Relaxed structures: YScNb2O8

Biaxial strain was applied to YScNb2O8 in the (001) plane. Positive strain is tensile. Indices refer to the conventional cell of the ordered crystal (P2). The atoms and the rest of the lattice relaxed, so that the only stress is the imposed one.

YScNb2O8 (P2), -1.5% biaxial strain in the (001) plane, relaxed in PBEsol (VASP):
{"group": "P2", "cell": {"a": 4.932, "b": 5.317, "c": 5.203, "beta": 95.23}, "sites": [["Nb", "1a", 0, 0.2084, 0], ["Nb", "1b", 0, 0.7937, 0.5], ["O", "2e", 0.2376, 0.9438, 0.2671], ["O", "2e", 0.2457, 0.0651, 0.7618], ["O", "2e", 0.2515, 0.5667, 0.6561], ["O", "2e", 0.254, 0.4208, 0.1722], ["Sc", "1d", 0.5, 0.2655, 0.5], ["Y", "1c", 0.5, 0.7396, 0]]}

YScNb2O8 (P2), -0.75% biaxial strain in the (001) plane, relaxed in PBEsol (VASP):
{"group": "P2", "cell": {"a": 4.969, "b": 5.357, "c": 5.177, "beta": 95.33}, "sites": [["Nb", "1a", 0, 0.2051, 0], ["Nb", "1b", 0, 0.796, 0.5], ["O", "2e", 0.2312, 0.9387, 0.2575], ["O", "2e", 0.2455, 0.0691, 0.7547], ["O", "2e", 0.2527, 0.5715, 0.654], ["O", "2e", 0.2551, 0.416, 0.1705], ["Sc", "1d", 0.5, 0.2696, 0.5], ["Y", "1c", 0.5, 0.7386, 0]]}

YScNb2O8 (P2), +0.75% biaxial strain in the (001) plane, relaxed in PBEsol (VASP):
{"group": "P2", "cell": {"a": 5.044, "b": 5.438, "c": 5.133, "beta": 94.95}, "sites": [["Nb", "1a", 0, 0.1995, 0], ["Nb", "1b", 0, 0.7997, 0.5], ["O", "2e", 0.2157, 0.9262, 0.2361], ["O", "2e", 0.2436, 0.0781, 0.7387], ["O", "2e", 0.2556, 0.5819, 0.6501], ["O", "2e", 0.257, 0.4058, 0.1674], ["Sc", "1d", 0.5, 0.2816, 0.5], ["Y", "1c", 0.5, 0.735, 0]]}

YScNb2O8 (P2), +1.5% biaxial strain in the (001) plane, relaxed in PBEsol (VASP):
{"group": "P2", "cell": {"a": 5.082, "b": 5.479, "c": 5.111, "beta": 94.62}, "sites": [["Nb", "1a", 0, 0.1976, 0], ["Nb", "1b", 0, 0.8013, 0.5], ["O", "2e", 0.2093, 0.9209, 0.2271], ["O", "2e", 0.2413, 0.0821, 0.7312], ["O", "2e", 0.2567, 0.5867, 0.6485], ["O", "2e", 0.2578, 0.4012, 0.1659], ["Sc", "1d", 0.5, 0.2869, 0.5], ["Y", "1c", 0.5, 0.7325, 0]]}

YScNb2O8 (P2), +1.5% biaxial strain in the (001) plane, other dimensions held, relaxed in PBEsol (VASP):
{"group": "P2", "cell": {"a": 5.082, "b": 5.479, "c": 5.155, "beta": 95.3}, "sites": [["Nb", "1a", 0, 0.1953, 0], ["Nb", "1b", 0, 0.8039, 0.5], ["O", "2e", 0.2099, 0.9197, 0.228], ["O", "2e", 0.2404, 0.0826, 0.7319], ["O", "2e", 0.2575, 0.5874, 0.6463], ["O", "2e", 0.2583, 0.4005, 0.1644], ["Sc", "1d", 0.5, 0.2878, 0.5], ["Y", "1c", 0.5, 0.7325, 0]]}
